Computed properties of Ga13P2 (R-3m)

This crystal was modelled from B13N2 (R-3m) by replacing N by P, then replacing B by Ga.

Method
Structure relaxed by r2SCAN in the program VASP. Also run on that structure: the hybrid HSE06 (VASP). Relaxed separately: PBEsol (VASP).

Computing times, on virtual CPUs of a shared Intel Xeon server
Method | k-points | One run
r2SCAN (VASP) | 5×5×5 | not given
PBEsol (VASP) | 5×5×5 | not given
SCAN (GPAW) | 5×5×5 | 5 min on 4 CPUs
HSE06 (VASP) | 6×6×6 | not given
One run is the wall time to compute the 15-atom cell from scratch, at fixed geometry with those k-points, plus any analysis of its bands, orbitals and charges, which differs between methods. HSE06 (VASP) takes its exact exchange from every second k-point along each axis.

A machine-learned potential finds that this structure, once disturbed, distorts and gains at least 37 meV per atom. The formation energy's elemental references include orthorhombic P. HSE06 tends to make a metal's bands too wide and its moments too large, so a GGA is often nearer to measurement. The density of states is a broadened average over interpolated bands, and can be 20% or more from the value at the Fermi level itself.

Structure
{"space_group": "R-3m (No. 166, hexagonal axes)", "abc_angstrom": [8.089, 8.089, 18.135], "angles": [90, 90, 120], "sites": [["Ga", "3a", 0, 0, 0], ["Ga", "18h", 0.1087, 0.2174, 0.3833], ["Ga", "18h", 0.1667, 0.3334, 0.1408], ["P", "6c", 0, 0, 0.1228]]}

Properties
Property | Method and value
Formation energy (eV/atom) | r2SCAN gives 0.024, PBEsol gives 0.071
Volume per atom (Å³) | r2SCAN gives 22.84, PBEsol gives 22.74
Density of states within 0.4 eV of E_F (states/eV per atom) | r2SCAN gives 0.38, HSE06 gives 0.32, PBEsol gives 0.39

It has no band gap in r2SCAN, and the states at the Fermi level are mainly Ga s and Ga p. It has none in HSE06 either. r2SCAN-L in the program VASP has no result, as it failed a test of convergence.

Stability
At 0 K, the machine-learned potential PET-MAD-S 1.6 finds it unstable, with imaginary vibration at the zone centre (down to 61i cm⁻¹). In r2SCAN it is unstable against its elements.